CdMgSn (P4/nmm)

This crystal was derived from CaMnSn (P4/nmm) by replacing Ca by Ba, then replacing Ba by Cd, then replacing Mn by Mg.

Our DFT code relaxed the cell in r2SCAN+rVV10, with our DFT code's soft PAW datasets, plane waves to 500 eV, Gaussian smearing of 0.1 eV. A copy was also relaxed with rVV10 (our DFT code).

Computing times, on virtual CPUs of a shared AMD EPYC server
Method | k-points | One run
r2SCAN+rVV10 (our DFT code) | 7×7×2 | 70 s on 1 CPU
rVV10 (our DFT code) | 7×7×2 | 35 s on 1 CPU
r2SCAN+rVV10 (our DFT code, second run) | 7×7×2 | 49 s on 2 CPUs
TASK (VASP) | 7×7×2 | not given
HSE06 (our DFT code) | 7×7×2 | 54 s on 6 CPUs
One run is the wall time to compute the 12-atom cell from scratch, at fixed geometry with those k-points, plus any analysis of its bands, orbitals and charges, which differs between methods.

The density of states is a broadened average over interpolated bands, and can be 20% or more from the value at the Fermi level itself.

The crystal is tetragonal (P4/nmm). Its 12-atom cell in extended XYZ format, in Å:
12
Lattice="4.4664 0 0 0 4.4664 0 0 0 14.261" pbc="T T T"
Cd 2.233 0 2.234
Cd 0 2.233 4.897
Cd 2.233 0 9.364
Cd 0 2.233 12.027
Mg 0 0 0
Mg 2.233 2.233 0
Mg 0 0 7.131
Mg 2.233 2.233 7.131
Sn 2.233 0 5.107
Sn 0 2.233 2.024
Sn 2.233 0 12.237
Sn 0 2.233 9.154

Method | Formation energy (eV/atom) | Volume per atom (Å³) | Bulk modulus (GPa) | Density of states within 0.4 eV of E_F (states/eV per atom)
r2SCAN+rVV10 | −0.066 | 23.71 | n/a | 0.35
rVV10 | −0.064 | 25.10 | 41 | 0.40

It has no band gap in r2SCAN+rVV10. It has none in HSE06 either.

At 0 K, r2SCAN+rVV10 finds no imaginary vibration at the zone centre.